Relaxed structures: TaS2

Sheets with different numbers of (0001) layers were taken from layered TaS2, stacked as in the bulk. Each sheet stands free in vacuum, and its atoms and in-plane lattice relaxed.

A sheet of TaS2 (R3m), 1 layer, relaxed in r2SCAN+D3(BJ) (VASP):
3
Lattice="3.3277 0 0 -1.6638 2.8819 0 0 0 16.1391" pbc="T T F"
S 1.664 0.961 6.517
Ta 0 0 8.069
S 1.664 0.961 9.621

A sheet of TaS2 (R3m), 1 layer, relaxed in rev-vdW-DF2 (VASP):
3
Lattice="3.3204 0 0 -1.6602 2.8755 0 0 0 16.1391" pbc="T T F"
S 1.66 0.959 6.502
Ta 0 0 8.069
S 1.66 0.959 9.636

A sheet of TaS2 (R3m), 1 layer, relaxed in LDA (GPAW):
3
Lattice="3.271 0 0 -1.6355 2.8328 0 0 0 16.1391" pbc="T T F"
S 1.636 0.944 6.519
Ta 0 0 8.069
S 1.636 0.944 9.618

A sheet of TaS2 (R3m), 2 layers, relaxed in r2SCAN+D3(BJ) (VASP):
6
Lattice="3.3244 0 0 -1.6622 2.879 0 0 0 22.2157" pbc="T T F"
S 1.662 0.96 6.493
Ta 0 0 8.047
S 1.662 0.96 9.597
S 0 0 12.617
Ta 0 1.919 14.166
S 0 0 15.722

A sheet of TaS2 (R3m), 2 layers, relaxed in rev-vdW-DF2 (VASP):
6
Lattice="3.3188 0 0 -1.6594 2.8741 0 0 0 22.2157" pbc="T T F"
S 1.659 0.958 6.495
Ta 0 0 8.065
S 1.659 0.958 9.632
S 0 0 12.583
Ta 0 1.916 14.148
S 0 0 15.72

A sheet of TaS2 (R3m), 2 layers, relaxed in LDA (GPAW):
6
Lattice="3.2683 0 0 -1.6342 2.8305 0 0 0 22.2157" pbc="T T F"
S 1.634 0.943 6.6
Ta 0 0 8.152
S 1.634 0.943 9.702
S 0 0 12.512
Ta 0 1.887 14.061
S 0 0 15.616

A sheet of TaS2 (R3m), 4 layers, relaxed in r2SCAN+D3(BJ) (VASP):
12
Lattice="3.3222 0 0 -1.6611 2.8771 0 0 0 34.3687" pbc="T T F"
S 1.661 0.959 6.434
Ta 0 0 7.989
S 1.661 0.959 9.54
S 0 0 12.567
Ta 0 1.918 14.118
S 0 0 15.672
S 0 1.918 18.697
Ta 1.661 0.959 20.248
S 0 1.918 21.802
S 1.661 0.959 24.826
Ta 0 0 26.376
S 1.661 0.959 27.934

A sheet of TaS2 (R3m), 4 layers, relaxed in rev-vdW-DF2 (VASP):
12
Lattice="3.3178 0 0 -1.6589 2.8733 0 0 0 34.3687" pbc="T T F"
S 1.659 0.958 6.474
Ta 0 0 8.045
S 1.659 0.958 9.612
S 0 0 12.568
Ta 0 1.916 14.135
S 0 0 15.707
S 0 1.916 18.662
Ta 1.659 0.958 20.229
S 0 1.916 21.801
S 1.659 0.958 24.755
Ta 0 0 26.32
S 1.659 0.958 27.894

A sheet of TaS2 (R3m), 4 layers, relaxed in LDA (GPAW):
12
Lattice="3.2676 0 0 -1.6338 2.8298 0 0 0 34.3687" pbc="T T F"
S 1.634 0.943 6.763
Ta 0 0 8.316
S 1.634 0.943 9.867
S 0 0 12.676
Ta 0 1.887 14.226
S 0 0 15.782
S 0 1.887 18.585
Ta 1.634 0.943 20.134
S 0 1.887 21.691
S 1.634 0.943 24.503
Ta 0 0 26.052
S 1.634 0.943 27.609
